Relaxed structures: Pd2CuGa

Biaxial strain was applied to Pd2CuGa in the (001) plane. Positive strain is tensile. The atoms and the rest of the lattice relaxed, so that the only stress is the imposed one.

Pd2CuGa (P4/mmm), relaxed in HISS:
{"group": "P4/mmm", "cell": {"a": 4.023, "c": 3.413}, "sites": [["Cu", "1a", 0, 0, 0], ["Ga", "1c", 0.5, 0.5, 0], ["Pd", "2e", 0, 0.5, 0.5]]}

Pd2CuGa (P4/mmm), -1.6% biaxial strain in the (001) plane, relaxed in r2SCAN:
{"group": "P4/mmm", "cell": {"a": 3.92, "c": 3.543}, "sites": [["Cu", "1a", 0, 0, 0], ["Ga", "1c", 0.5, 0.5, 0], ["Pd", "2e", 0, 0.5, 0.5]]}

Pd2CuGa (P4/mmm), -1.6% biaxial strain in the (001) plane, relaxed in PBEsol:
{"group": "P4/mmm", "cell": {"a": 3.889, "c": 3.541}, "sites": [["Cu", "1a", 0, 0, 0], ["Ga", "1c", 0.5, 0.5, 0], ["Pd", "2e", 0, 0.5, 0.5]]}

Pd2CuGa (P4/mmm), -1.6% biaxial strain in the (001) plane, relaxed in HSE06:
{"group": "P4/mmm", "cell": {"a": 3.956, "c": 3.51}, "sites": [["Cu", "1a", 0, 0, 0], ["Ga", "1c", 0.5, 0.5, 0], ["Pd", "2e", 0, 0.5, 0.5]]}

Pd2CuGa (P4/mmm), -1.6% biaxial strain in the (001) plane, relaxed in HISS:
{"group": "P4/mmm", "cell": {"a": 3.958, "c": 3.482}, "sites": [["Cu", "1a", 0, 0, 0], ["Ga", "1c", 0.5, 0.5, 0], ["Pd", "2e", 0, 0.5, 0.5]]}

Pd2CuGa (P4/mmm), -0.8% biaxial strain in the (001) plane, relaxed in r2SCAN:
{"group": "P4/mmm", "cell": {"a": 3.951, "c": 3.504}, "sites": [["Cu", "1a", 0, 0, 0], ["Ga", "1c", 0.5, 0.5, 0], ["Pd", "2e", 0, 0.5, 0.5]]}

Pd2CuGa (P4/mmm), -0.8% biaxial strain in the (001) plane, relaxed in PBEsol:
{"group": "P4/mmm", "cell": {"a": 3.92, "c": 3.502}, "sites": [["Cu", "1a", 0, 0, 0], ["Ga", "1c", 0.5, 0.5, 0], ["Pd", "2e", 0, 0.5, 0.5]]}

Pd2CuGa (P4/mmm), -0.8% biaxial strain in the (001) plane, relaxed in HSE06:
{"group": "P4/mmm", "cell": {"a": 3.988, "c": 3.474}, "sites": [["Cu", "1a", 0, 0, 0], ["Ga", "1c", 0.5, 0.5, 0], ["Pd", "2e", 0, 0.5, 0.5]]}

Pd2CuGa (P4/mmm), -0.8% biaxial strain in the (001) plane, relaxed in HISS:
{"group": "P4/mmm", "cell": {"a": 3.991, "c": 3.447}, "sites": [["Cu", "1a", 0, 0, 0], ["Ga", "1c", 0.5, 0.5, 0], ["Pd", "2e", 0, 0.5, 0.5]]}

Pd2CuGa (P4/mmm), +0.8% biaxial strain in the (001) plane, relaxed in r2SCAN:
{"group": "P4/mmm", "cell": {"a": 4.015, "c": 3.428}, "sites": [["Cu", "1a", 0, 0, 0], ["Ga", "1c", 0.5, 0.5, 0], ["Pd", "2e", 0, 0.5, 0.5]]}

Pd2CuGa (P4/mmm), +0.8% biaxial strain in the (001) plane, relaxed in PBEsol:
{"group": "P4/mmm", "cell": {"a": 3.984, "c": 3.426}, "sites": [["Cu", "1a", 0, 0, 0], ["Ga", "1c", 0.5, 0.5, 0], ["Pd", "2e", 0, 0.5, 0.5]]}

Pd2CuGa (P4/mmm), +0.8% biaxial strain in the (001) plane, relaxed in HSE06:
{"group": "P4/mmm", "cell": {"a": 4.052, "c": 3.407}, "sites": [["Cu", "1a", 0, 0, 0], ["Ga", "1c", 0.5, 0.5, 0], ["Pd", "2e", 0, 0.5, 0.5]]}

Pd2CuGa (P4/mmm), +0.8% biaxial strain in the (001) plane, relaxed in HISS:
{"group": "P4/mmm", "cell": {"a": 4.055, "c": 3.379}, "sites": [["Cu", "1a", 0, 0, 0], ["Ga", "1c", 0.5, 0.5, 0], ["Pd", "2e", 0, 0.5, 0.5]]}

Pd2CuGa (P4/mmm), +1.6% biaxial strain in the (001) plane, relaxed in r2SCAN:
{"group": "P4/mmm", "cell": {"a": 4.047, "c": 3.388}, "sites": [["Cu", "1a", 0, 0, 0], ["Ga", "1c", 0.5, 0.5, 0], ["Pd", "2e", 0, 0.5, 0.5]]}

Pd2CuGa (P4/mmm), +1.6% biaxial strain in the (001) plane, relaxed in PBEsol:
{"group": "P4/mmm", "cell": {"a": 4.015, "c": 3.387}, "sites": [["Cu", "1a", 0, 0, 0], ["Ga", "1c", 0.5, 0.5, 0], ["Pd", "2e", 0, 0.5, 0.5]]}

Pd2CuGa (P4/mmm), +1.6% biaxial strain in the (001) plane, relaxed in HSE06:
{"group": "P4/mmm", "cell": {"a": 4.084, "c": 3.371}, "sites": [["Cu", "1a", 0, 0, 0], ["Ga", "1c", 0.5, 0.5, 0], ["Pd", "2e", 0, 0.5, 0.5]]}

Pd2CuGa (P4/mmm), +1.6% biaxial strain in the (001) plane, relaxed in HISS:
{"group": "P4/mmm", "cell": {"a": 4.087, "c": 3.338}, "sites": [["Cu", "1a", 0, 0, 0], ["Ga", "1c", 0.5, 0.5, 0], ["Pd", "2e", 0, 0.5, 0.5]]}

Pd2CuGa (P4/mmm), +1.6% biaxial strain in the (001) plane, other dimensions held, relaxed in r2SCAN:
{"group": "P4/mmm", "cell": {"a": 4.047, "c": 3.466}, "sites": [["Cu", "1a", 0, 0, 0], ["Ga", "1c", 0.5, 0.5, 0], ["Pd", "2e", 0, 0.5, 0.5]]}

Pd2CuGa (P4/mmm), +1.6% biaxial strain in the (001) plane, other dimensions held, relaxed in PBEsol:
{"group": "P4/mmm", "cell": {"a": 4.015, "c": 3.464}, "sites": [["Cu", "1a", 0, 0, 0], ["Ga", "1c", 0.5, 0.5, 0], ["Pd", "2e", 0, 0.5, 0.5]]}

Pd2CuGa (P4/mmm), +1.6% biaxial strain in the (001) plane, other dimensions held, relaxed in HSE06:
{"group": "P4/mmm", "cell": {"a": 4.084, "c": 3.44}, "sites": [["Cu", "1a", 0, 0, 0], ["Ga", "1c", 0.5, 0.5, 0], ["Pd", "2e", 0, 0.5, 0.5]]}

Pd2CuGa (P4/mmm), +1.6% biaxial strain in the (001) plane, other dimensions held, relaxed in HISS:
{"group": "P4/mmm", "cell": {"a": 4.087, "c": 3.413}, "sites": [["Cu", "1a", 0, 0, 0], ["Ga", "1c", 0.5, 0.5, 0], ["Pd", "2e", 0, 0.5, 0.5]]}
